Relaxed structures: CuZnBi

Sheets with different numbers of (010) layers were taken from layered CuZnBi, stacked as in the bulk. Indices refer to the conventional cell of the ordered crystal (Cmcm). Each sheet stands free in vacuum, and its atoms and in-plane lattice relaxed.

CuZnBi (Cmcm), relaxed in rVV10 (our DFT code):
{"group": "Cmcm", "cell": {"a": 3.282, "b": 19.261, "c": 3.998}, "sites": [["Bi", "4c", 0, 0.3284, 0.25], ["Cu", "4c", 0, 0.0451, 0.75], ["Zn", "4c", 0, 0.4405, 0.75]]}

CuZnBi (Cmcm), relaxed in vdW-DF2 (VASP):
{"group": "Cmcm", "cell": {"a": 3.382, "b": 20.259, "c": 4.144}, "sites": [["Bi", "4c", 0, 0.3337, 0.25], ["Cu", "4c", 0, 0.0421, 0.75], ["Zn", "4c", 0, 0.4395, 0.75]]}

A sheet of CuZnBi (Cmcm), 1 layer, relaxed in r2SCAN+D3(BJ) (our DFT code) (doubtful: differences from other cells or methods may come from unequal k-meshes, smearings or other settings):
6
Lattice="3.1486 0 0 0 3.8983 0 0 0 19.6094" pbc="T T F"
Bi 1.574 0.975 6.565
Zn 1.574 2.924 8.675
Cu 0 0.975 8.953
Cu 0 2.924 10.657
Zn 1.574 0.975 10.934
Bi 1.574 2.924 13.044

A sheet of CuZnBi (Cmcm), 1 layer, relaxed in rVV10 (our DFT code) (doubtful: differences from other cells or methods may come from unequal k-meshes, smearings or other settings):
6
Lattice="3.2144 0 0 0 3.9894 0 0 0 19.6094" pbc="T T F"
Bi 1.607 0.997 6.478
Zn 1.607 2.992 8.626
Cu 0 0.997 8.944
Cu 0 2.992 10.666
Zn 1.607 0.997 10.984
Bi 1.607 2.992 13.132

A sheet of CuZnBi (Cmcm), 1 layer, relaxed in vdW-DF2 (VASP) (doubtful: differences from other cells or methods may come from unequal k-meshes, smearings or other settings):
6
Lattice="3.3116 0 0 0 4.1356 0 0 0 19.6094" pbc="T T F"
Bi 1.656 1.034 6.398
Zn 1.656 3.102 8.546
Cu 0 1.034 8.966
Cu 0 3.102 10.643
Zn 1.656 1.034 11.064
Bi 1.656 3.102 13.211

A sheet of CuZnBi (Cmcm), 2 layers, relaxed in r2SCAN+D3(BJ) (our DFT code):
12
Lattice="3.1429 0 0 0 3.916 0 0 0 29.2419" pbc="T T F"
Bi 1.571 0.979 6.55
Zn 1.571 2.937 8.65
Cu 0 0.979 8.935
Cu 0 2.937 10.632
Zn 1.571 0.979 10.914
Bi 1.571 2.937 13.022
Bi 0 0.979 16.22
Zn 0 2.937 18.327
Cu 1.571 0.979 18.61
Cu 1.571 2.937 20.307
Zn 0 0.979 20.592
Bi 0 2.937 22.692

A sheet of CuZnBi (Cmcm), 2 layers, relaxed in rVV10 (our DFT code):
12
Lattice="3.2154 0 0 0 4.0124 0 0 0 29.2419" pbc="T T F"
Bi 1.608 1.003 6.403
Zn 1.608 3.009 8.541
Cu 0 1.003 8.865
Cu 0 3.009 10.581
Zn 1.608 1.003 10.9
Bi 1.608 3.009 13.056
Bi 0 1.003 16.186
Zn 0 3.009 18.342
Cu 1.608 1.003 18.661
Cu 1.608 3.009 20.377
Zn 0 1.003 20.701
Bi 0 3.009 22.839

A sheet of CuZnBi (Cmcm), 2 layers, relaxed in vdW-DF2 (VASP):
12
Lattice="3.3159 0 0 0 4.145 0 0 0 29.2419" pbc="T T F"
Bi 1.658 1.036 6.05
Zn 1.658 3.109 8.196
Cu 0 1.036 8.616
Cu 0 3.109 10.295
Zn 1.658 1.036 10.707
Bi 1.658 3.109 12.869
Bi 0 1.036 16.372
Zn 0 3.109 18.534
Cu 1.658 1.036 18.947
Cu 1.658 3.109 20.626
Zn 0 1.036 21.046
Bi 0 3.109 23.192
